Relaxed structures: SnPt2S3Se3

One point defect at a time was put into a sheet of SnPt2S3Se3: S vacancy (site 3 of 3); Se vacancy (site 3 of 3). The perfect cell has 27 atoms. Its lattice was held, and the atoms relaxed.

A sheet of SnPt2S3Se3, relaxed in r2SCAN (VASP):
27
Lattice="-5.4953 9.4804 0 -5.4953 -9.4804 0 0 0 15.8919" pbc="T T F"
Se -7.327 -2.269 6.495
Se -3.664 -2.269 6.495
Se -5.495 7.212 6.495
S -9.159 1.234 6.569
S -5.495 1.234 6.569
S -1.832 1.234 6.569
S -5.495 -5.287 6.676
S -7.327 4.194 6.676
S -3.664 4.194 6.676
Sn -5.495 -9.456 7.918
Pt -7.327 -6.265 7.92
Pt -3.664 -6.265 7.92
Pt -5.495 -3.235 7.908
Sn -7.327 0.024 7.918
Sn -3.664 0.024 7.918
Pt -5.495 3.215 7.92
Pt -7.327 6.245 7.908
Pt -3.664 6.245 7.908
S -7.327 -4.225 9.126
S -3.664 -4.225 9.126
S -5.495 5.255 9.126
Se -5.495 -7.18 9.359
Se -9.159 -1.238 9.427
Se -5.495 -1.238 9.427
Se -1.832 -1.238 9.427
Se -7.327 2.3 9.359
Se -3.664 2.3 9.359

A sheet of SnPt2S3Se3, relaxed in PBEsol (VASP):
27
Lattice="-5.4757 9.4458 0 -5.4757 -9.4458 0 0 0 15.8919" pbc="T T F"
Se -7.301 -2.273 6.508
Se -3.65 -2.273 6.508
Se -5.476 7.173 6.508
S -9.126 1.246 6.57
S -5.476 1.246 6.57
S -1.825 1.246 6.57
S -5.476 -5.268 6.691
S -7.301 4.178 6.691
S -3.65 4.178 6.691
Sn -5.476 -9.422 7.916
Pt -7.301 -6.242 7.917
Pt -3.65 -6.242 7.917
Pt -5.476 -3.225 7.911
Sn -7.301 0.024 7.916
Sn -3.65 0.024 7.916
Pt -5.476 3.203 7.917
Pt -7.301 6.221 7.911
Pt -3.65 6.221 7.911
S -7.301 -4.209 9.112
S -3.65 -4.209 9.112
S -5.476 5.237 9.112
Se -5.476 -7.144 9.346
Se -7.301 2.302 9.346
Se -3.65 2.302 9.346
Se -9.126 -1.246 9.425
Se -5.476 -1.246 9.425
Se -1.825 -1.246 9.425

A neutral S vacancy (site 3 of 3) in a sheet of SnPt2S3Se3, 27-atom cell, relaxed in r2SCAN (VASP):
26
Lattice="-5.4953 9.4804 0 -5.4953 -9.4804 0 0 0 15.8919" pbc="T T F"
Se -7.349 -2.254 6.48
Se -3.664 -2.279 6.519
S -5.533 1.239 6.531
S -1.795 1.239 6.531
Se -5.473 7.226 6.48
S -5.445 -5.293 6.696
S -7.377 4.188 6.696
S -3.664 4.198 6.671
Pt -7.311 -6.278 7.895
Pt -5.482 -3.238 7.933
Sn -3.664 0.019 7.905
Pt -9.159 3.154 7.865
Pt -5.512 3.203 7.895
Pt -7.341 6.243 7.933
Pt -3.664 6.246 7.9
Sn -7.203 -0.021 7.998
Sn -0.124 -0.021 7.998
S -7.32 -4.245 9.117
S -5.503 5.236 9.117
Se -5.455 -7.227 9.272
S -3.664 -3.956 9.299
Se -7.367 2.253 9.272
Se -3.664 2.275 9.322
Se -9.159 -1.214 9.354
Se -5.479 -1.229 9.479
Se -1.848 -1.229 9.479

A neutral S vacancy (site 3 of 3) in a sheet of SnPt2S3Se3, 27-atom cell, relaxed in PBEsol (VASP):
26
Lattice="-5.4757 9.4458 0 -5.4757 -9.4458 0 0 0 15.8919" pbc="T T F"
Se -7.324 -2.276 6.496
Se -3.65 -2.287 6.489
S -5.516 1.271 6.544
S -1.785 1.271 6.544
Se -5.452 7.169 6.496
S -5.426 -5.314 6.725
S -7.35 4.132 6.725
S -3.65 4.179 6.7
Sn -5.48 -9.394 7.936
Pt -7.292 -6.252 7.92
Pt -5.47 -3.23 7.899
Sn -3.65 0.016 7.887
Sn -7.296 0.052 7.936
Pt -5.485 3.194 7.92
Pt -7.306 6.216 7.899
Pt -3.65 6.223 7.916
Pt -3.65 -6.291 7.968
S -7.289 -4.215 9.112
S -5.487 5.231 9.112
S -3.65 -4.063 9.171
Se -3.65 2.276 9.325
Se -5.485 -7.175 9.357
Se -9.126 -1.25 9.409
Se -5.499 -1.22 9.398
Se -1.802 -1.22 9.398
Se -7.292 2.27 9.357

A neutral Se vacancy (site 3 of 3) in a sheet of SnPt2S3Se3, 27-atom cell, relaxed in r2SCAN (VASP):
26
Lattice="-5.4953 9.4804 0 -5.4953 -9.4804 0 0 0 15.8919" pbc="T T F"
Se -5.495 7.12 6.429
Se -7.338 -2.248 6.507
Se -3.653 -2.248 6.507
S -9.229 1.246 6.609
S -5.495 1.248 6.58
S -1.762 1.246 6.609
S -5.495 -5.279 6.69
S -7.263 4.203 6.687
S -3.728 4.203 6.687
Sn -5.495 9.365 7.754
Pt -7.258 -6.237 7.89
Pt -3.733 -6.237 7.89
Pt -5.495 -3.213 7.907
Sn -7.327 0.051 7.945
Sn -3.664 0.051 7.945
Pt -7.327 6.227 7.916
Pt -3.664 6.227 7.916
Pt -5.495 3.209 7.963
S -7.299 -4.242 9.112
S -3.692 -4.242 9.112
S -5.495 5.248 9.158
Se -9.187 -1.214 9.415
Se -5.495 -1.22 9.44
Se -1.803 -1.214 9.415
Se -7.389 2.302 9.37
Se -3.602 2.302 9.37

A neutral Se vacancy (site 3 of 3) in a sheet of SnPt2S3Se3, 27-atom cell, relaxed in PBEsol (VASP):
26
Lattice="-5.4757 9.4458 0 -5.4757 -9.4458 0 0 0 15.8919" pbc="T T F"
Se -7.315 -2.252 6.52
Se -3.636 -2.252 6.52
Se -5.476 7.08 6.451
S -9.197 1.257 6.604
S -5.476 1.263 6.581
S -1.754 1.257 6.604
S -5.476 -5.255 6.693
S -7.236 4.188 6.708
S -3.715 4.188 6.708
Sn -5.476 9.343 7.762
Pt -7.234 -6.216 7.878
Pt -3.717 -6.216 7.878
Pt -5.476 -3.202 7.906
Sn -7.301 0.05 7.939
Sn -3.65 0.05 7.939
Pt -7.3 6.204 7.925
Pt -3.651 6.204 7.925
Pt -5.476 3.196 7.966
S -7.27 -4.229 9.096
S -3.681 -4.229 9.096
S -5.476 5.23 9.151
Se -9.152 -1.223 9.416
Se -5.476 -1.227 9.435
Se -1.799 -1.223 9.416
Se -7.369 2.305 9.352
Se -3.582 2.305 9.352
